Orthorhombic Li2La2Cr3O10 from first principles

The starting structure is that of Li2La2Ti3O10 (I4/mmm), with Ti replaced by Cr.

Method
VASP relaxed the atoms and the lattice in PBE+U, with PBE PAW potentials (Li_sv, O, Cr_pv, La), a 520 eV cutoff, Gaussian smearing of 0.05 eV, U = 3.7 eV on Cr d and 6×6×6 k-points along the computed cell's own vectors. r2SCAN was run once at that geometry, with no U, from the same starting spins. Its potential for Cr has the 3p shell in the core. The spins are collinear and spin–orbit coupling is left out, so no moment has an orbital part. An atom's moment is the part within a sphere round it, so the atoms' moments needn't add up to the cell's. In a test, such moments on V to Ni lay typically 0.2 to 0.4 μB from measured ordered moments. In a test, a search of spin orders like the one below ended with antiparallel spins for three in four known antiferromagnets, and with parallel ones for seven in eight ferromagnets.

Computing times, on virtual CPUs of a shared Intel Xeon server
Method | k-points | Work | Runs | Total CPU time
PBE+U (VASP) | 6×6×6 | 1 cell of 17 atoms, relaxed | 23 | 46 h
r2SCAN (VASP) | 6×6×6 | 1 cell of 17 atoms, fixed geometry | 1 | 5.5 h
A total includes any relaxation, mostly from another method's geometry, and further runs for band edges, spin states, other properties or references, whose cells and meshes can differ.

The PBE+U formation energy is against the pure elements, each relaxed by the same method but with no U on Cr. It includes the fitted corrections of Wang et al. (2021) that the Materials Project uses: −0.687 eV for each O and −1.999 eV for each Cr. In a test on known compounds, such values lay typically 0.05 eV per atom from measured enthalpies, and over 0.18 in one case of ten. It doesn't show whether the crystal is stable against other compounds.

Structure
The crystal is orthorhombic, Immm (No. 71), with a = 3.855 Å, b = 3.894 Å, c = 25.410 Å. These and the sites are of the conventional cell, and the computed one has 17 atoms.

Element | Site | Position | Spin moment in PBE+U (μB) | Spin moment in r2SCAN (μB)
Li | 4i | 0, 0, 0.2470 | 0.00 | 0.00
O | 4i | 0, 0, 0.1454 | −0.01 | 0.01
O | 4j | 0, 1/2, 0.2267 | −0.09 | −0.10
O | 2a | 0, 0, 0 | 0.01 | 0.01
O | 4i | 0, 0, 0.3558 | −0.02 | −0.03
O | 2c | 0, 0, 1/2 | −0.01 | −0.02
O | 4j | 0, 1/2, 0.0738 | −0.04 | −0.02
Cr | 4j | 0, 1/2, 0.1577 | 2.09 | 2.02
Cr | 2d | 0, 1/2, 0 | 2.02 | 2.06
La | 4j | 1/2, 0, 0.0816 | 0.01 | 0.02

Results
Net spin moment of the 17-atom cell: PBE+U gives 6.00 μB, r2SCAN gives 6.00 μB
Formation energy: PBE+U gives −2.642 eV/atom
Volume: PBE+U gives 11.22 Å³ per atom

In PBE+U the state given has parallel spins, and a gap at the computed k-points. Its spins started with sizes of 4 μB on Cr. The crystal was first relaxed from a start with parallel spins, and two other patterns of signs were then tried at that geometry. The first state was taken further. The nearest other had antiparallel spins that don't cancel, with a net moment of 0.92 μB for this cell, and lay 19 meV per atom of Cr above it. An order that wasn't tried may lie lower. While the symmetry was kept, the lowest of these states had partly filled d levels and no gap. So it was relaxed again with no symmetry, which lets the d orbitals fill otherwise. That lowered it by 33 meV per atom, and gave the structure and values here. The orders weren't compared again. Any distortions of under 0.02 Å were then averaged out. The crystal started in the space group I4/mmm and ended in Immm. That change may belong to this one state at 0 K, and need not be seen in a sample.